Relaxed structures: Al2PAs

One point defect at a time was put into Al2PAs: P vacancy (site 1 of 3); P vacancy (site 3 of 3); P interstitial. The perfect cell has 36 atoms. Its lattice was held, and the atoms relaxed.

A neutral P vacancy (site 1 of 3) in Al2PAs (Cm), 36-atom cell, relaxed in r2SCAN (VASP):
35
Lattice="6.5296 -5.9149 0.0003 -6.5296 -5.9149 -0.0003 4.7483 0 -10.0816" pbc="T T T"
As 2.476 -7.863 -9.731
As 8.842 -5.915 -9.698
As 2.476 -3.966 -9.731
Al 1.783 -9.835 -8.411
Al 1.772 -5.915 -8.434
Al 1.783 -1.995 -8.411
P 5.967 -7.891 -8.04
P -0.581 -5.915 -8.019
P 5.967 -3.939 -8.04
Al -1.148 -7.887 -6.79
Al 5.392 -5.915 -6.805
Al -1.148 -3.943 -6.79
As 2.992 -9.847 -6.284
As 2.979 -5.915 -6.298
As 2.992 -1.982 -6.284
Al 2.409 -7.883 -4.955
Al -4.102 -5.915 -4.98
Al 2.409 -3.947 -4.955
As -0.023 -7.917 -4.566
As 6.518 -5.915 -4.611
As -0.023 -3.913 -4.566
Al 5.83 -7.84 -3.261
Al -0.614 -5.915 -3.311
Al 5.83 -3.99 -3.261
P -2.943 -5.915 -2.896
P 3.459 -7.817 -2.844
P 3.459 -4.013 -2.844
Al 2.941 -9.854 -1.723
Al 2.941 -1.975 -1.723
Al 2.548 -5.915 -1.572
P 0.606 -9.897 -1.271
P 0.606 -1.933 -1.271
Al 0.189 -7.852 -0.131
Al 0.189 -3.977 -0.131
Al -6.521 -5.915 -0.014

A neutral P vacancy (site 1 of 3) in Al2PAs (Cm), 36-atom cell, relaxed in PBE (Quantum ESPRESSO):
35
Lattice="6.585 -5.9614 0.0028 -6.585 -5.9614 -0.0028 4.7848 0 -10.1538" pbc="T T T"
As 2.506 -7.923 -9.808
As 8.917 -5.961 -9.767
As 2.506 -3.999 -9.808
Al 1.794 -9.91 -8.473
Al 1.782 -5.961 -8.501
Al 1.794 -2.013 -8.473
P 6.018 -7.952 -8.102
P -0.587 -5.961 -8.082
P 6.018 -3.971 -8.102
Al -1.159 -7.95 -6.851
Al 5.44 -5.961 -6.858
Al -1.159 -3.972 -6.851
As 3.017 -9.922 -6.326
As 3.002 -5.961 -6.344
As 3.017 -2.001 -6.326
Al 2.433 -7.942 -4.978
Al -4.14 -5.961 -5.014
Al 2.433 -3.981 -4.978
As -0.027 -7.987 -4.6
As 6.567 -5.961 -4.638
As -0.027 -3.936 -4.6
Al -0.646 -5.961 -3.359
Al 5.869 -7.899 -3.27
Al 5.869 -4.024 -3.27
P 3.481 -7.871 -2.851
P -2.98 -5.961 -2.916
P 3.481 -4.052 -2.851
Al 2.962 -9.929 -1.736
Al 2.962 -1.994 -1.736
Al 2.542 -5.961 -1.565
P 0.612 -9.97 -1.276
P 0.612 -1.953 -1.276
Al 0.213 -7.891 -0.146
Al 0.213 -4.032 -0.146
Al -6.568 -5.961 -0.018

A neutral P vacancy (site 3 of 3) in Al2PAs (Cm), 36-atom cell, relaxed in r2SCAN (VASP):
35
Lattice="6.5296 -5.9149 0.0003 -6.5296 -5.9149 -0.0003 4.7483 0 -10.0816" pbc="T T T"
As 2.374 -7.89 -9.756
As 2.374 -3.939 -9.756
As 8.905 -5.915 -9.699
Al 8.277 -7.882 -8.393
Al 1.749 -5.915 -8.449
Al 8.277 -3.948 -8.393
P 5.94 -7.891 -8.002
P -0.595 -5.915 -8.004
P 5.94 -3.939 -8.002
Al 5.348 -9.855 -6.77
Al 5.425 -5.915 -6.761
Al 5.348 -1.975 -6.77
As 2.996 -5.915 -6.331
As 2.959 -9.897 -6.224
As 2.959 -1.933 -6.224
Al 2.384 -7.86 -4.992
Al 2.384 -3.97 -4.992
Al -3.959 -5.915 -4.669
As -0.068 -7.864 -4.575
As 6.611 -5.915 -4.567
As -0.068 -3.966 -4.575
Al 5.896 -7.867 -3.29
Al -0.818 -5.915 -3.264
Al 5.896 -3.962 -3.29
P 3.544 -7.836 -2.94
P 3.544 -3.993 -2.94
Al 2.983 -9.872 -1.874
Al 2.983 -1.957 -1.874
Al 2.88 -5.915 -1.721
P 0.646 -9.873 -1.279
P 0.522 -5.915 -1.267
P 0.646 -1.957 -1.279
Al 0.064 -7.902 -0.022
Al -6.46 -5.915 -0.031
Al 0.064 -3.928 -0.022

A neutral P vacancy (site 3 of 3) in Al2PAs (Cm), 36-atom cell, relaxed in PBE (Quantum ESPRESSO):
35
Lattice="6.585 -5.9614 0.0028 -6.585 -5.9614 -0.0028 4.7848 0 -10.1538" pbc="T T T"
As 2.356 -7.944 -9.875
As 2.356 -3.979 -9.875
As 8.974 -5.961 -9.741
Al 1.754 -5.961 -8.533
Al 8.333 -7.96 -8.445
Al 8.333 -3.963 -8.445
P 5.974 -7.958 -8.06
P -0.6 -5.961 -8.065
P 5.974 -3.964 -8.06
Al 5.362 -9.944 -6.835
Al 5.464 -5.961 -6.815
Al 5.362 -1.979 -6.835
As 3.014 -5.961 -6.393
As 2.967 -10.033 -6.237
As 2.967 -1.89 -6.237
Al 2.446 -7.944 -5.048
Al 2.446 -3.978 -5.048
As -0.039 -7.986 -4.643
As 6.641 -5.961 -4.592
As -0.039 -3.937 -4.643
Al -4.004 -5.961 -4.492
Al -0.436 -5.961 -3.358
Al 5.912 -7.912 -3.284
Al 5.912 -4.01 -3.284
P 3.549 -7.919 -2.953
P 3.549 -4.004 -2.953
Al 2.938 -10.015 -1.958
Al 2.938 -1.908 -1.958
Al 2.948 -5.961 -1.722
P 0.616 -9.95 -1.274
P 0.616 -1.973 -1.274
P 0.585 -5.961 -1.229
Al 0.04 -7.976 -0.015
Al -6.528 -5.961 -0.02
Al 0.04 -3.947 -0.015

A neutral P interstitial in Al2PAs (Cm), 36-atom cell, relaxed in r2SCAN (VASP):
37
Lattice="6.5296 -5.9149 0.0003 -6.5296 -5.9149 -0.0003 4.7483 0 -10.0816" pbc="T T T"
Al 11.267 -5.915 -10.071
Al 4.737 -3.943 -10.071
As 2.329 -7.886 -9.738
As 8.865 -5.896 -9.678
As 2.335 -3.962 -9.678
Al 8.255 -7.886 -8.438
Al 1.71 -5.941 -8.408
Al 8.24 -3.917 -8.408
P 5.942 -7.886 -8.174
P -0.62 -5.922 -8.038
P 5.909 -3.936 -8.038
Al 5.409 -9.804 -6.865
Al 5.409 -5.969 -6.865
Al 5.347 -1.972 -6.808
As 3.04 -9.812 -6.353
As 3.04 -5.961 -6.353
As 2.953 -1.972 -6.318
P 6.045 -7.886 -5.053
Al -4.039 -5.857 -5.056
Al 2.49 -4.001 -5.056
Al 2.455 -7.886 -4.989
As 6.648 -5.552 -4.77
As 0.118 -4.306 -4.771
As -0.012 -7.886 -4.636
Al -0.711 -9.794 -3.257
Al -0.711 -5.979 -3.257
Al 5.564 -7.886 -2.924
P -3.044 -5.905 -2.92
P 3.485 -3.953 -2.92
P 3.272 -7.886 -2.761
Al 2.872 -1.972 -1.766
Al 2.817 -9.912 -1.655
Al 2.817 -5.861 -1.655
P 0.503 -9.896 -1.248
P 0.503 -5.877 -1.248
P 0.555 -1.972 -1.199
Al -0.001 -7.886 -0.092

A neutral P interstitial in Al2PAs (Cm), 36-atom cell, relaxed in PBE (Quantum ESPRESSO):
37
Lattice="6.585 -5.9614 0.0028 -6.585 -5.9614 -0.0028 4.7848 0 -10.1538" pbc="T T T"
Al 11.362 -5.965 -10.147
Al 4.777 -3.97 -10.15
As 2.351 -7.949 -9.809
As 8.936 -5.943 -9.746
As 2.351 -3.993 -9.749
Al 8.314 -7.949 -8.495
Al 1.715 -5.988 -8.469
Al 8.3 -3.948 -8.467
P 5.986 -7.949 -8.221
P -0.63 -5.976 -8.104
P 5.955 -3.959 -8.102
Al 5.452 -9.897 -6.925
Al 5.452 -6 -6.925
Al 5.391 -1.987 -6.854
As 3.063 -9.895 -6.399
As 3.063 -6.002 -6.399
As 2.974 -1.987 -6.36
P 6.058 -7.949 -5.111
Al -4.075 -5.906 -5.085
Al 2.51 -4.029 -5.083
Al 2.502 -7.949 -5.017
As 6.697 -5.604 -4.799
As 0.112 -4.332 -4.801
As 0.001 -7.949 -4.669
Al -0.722 -9.866 -3.273
Al -0.722 -6.031 -3.273
Al 5.616 -7.949 -2.951
P -3.072 -5.952 -2.938
P 3.513 -3.984 -2.936
P 3.305 -7.949 -2.772
Al 2.897 -1.987 -1.778
Al 2.838 -9.991 -1.668
Al 2.838 -5.906 -1.668
P 0.51 -9.973 -1.256
P 0.51 -5.924 -1.256
P 0.565 -1.987 -1.212
Al 0.009 -7.949 -0.091
